Crystal record: Y3Ni2AuAl3 (P-62m)

Y3Ni2AuAl3 was built from Y3Ni2CuAl3 (P-62m) by replacing Cu by Au.

Method
Structure relaxed by r2SCAN in the program VASP. Relaxed separately: PBEsol (VASP) and the machine-learned potential SevenNet-0.

Computing times, on virtual CPUs of a shared AMD EPYC server
Method | k-points | One run
r2SCAN (VASP) | 5×5×8 | not given
r2SCAN (GPAW) | 5×5×8 | 6.9 min on 8 CPUs
PBEsol (VASP) | 5×5×8 | not given
OFR2 (VASP) | 5×5×8 | not given
SevenNet-0 | n/a | under 1 s on 1 CPU
One run is the wall time to compute the 9-atom cell from scratch, at fixed geometry with those k-points, plus any analysis of its bands, orbitals and charges, which differs between methods.

The properties listed below are for a state with no moment on Ni. The density of states is a broadened average over interpolated bands, and can be 20% or more from the value at the Fermi level itself.

Properties
Method | Formation energy (eV/atom) | Volume per atom (Å³) | Bulk modulus (GPa) | Density of states at E_F (states/eV per atom)
r2SCAN | −0.659 | 19.04 | n/a | 0.69
PBEsol | −0.651 | 18.59 | n/a | 0.72
SevenNet-0 | −0.662 | 19.18 | 87 | n/a

It has no band gap in r2SCAN.

Stability
At 0 K, SevenNet-0 finds no imaginary vibration in a supercell of 18 atoms.

Structure
The crystal is hexagonal (P-62m). Its primitive cell in JSON:
{"lattice_angstrom": [[7.0662, 0.0, 0.0], [-3.5331, 6.1195, 0.0], [0.0, 0.0, 3.9619]], "species": ["Al", "Al", "Al", "Ni", "Ni", "Au", "Y", "Y", "Y"], "fractional": [[0.0, 0.2504, 0.5], [0.2504, 0.0, 0.5], [0.7496, 0.7496, 0.5], [0.6667, 0.3333, 0.5], [0.3333, 0.6667, 0.5], [0.0, 0.0, 0.0], [0.0, 0.578, 0.0], [0.578, 0.0, 0.0], [0.422, 0.422, 0.0]]}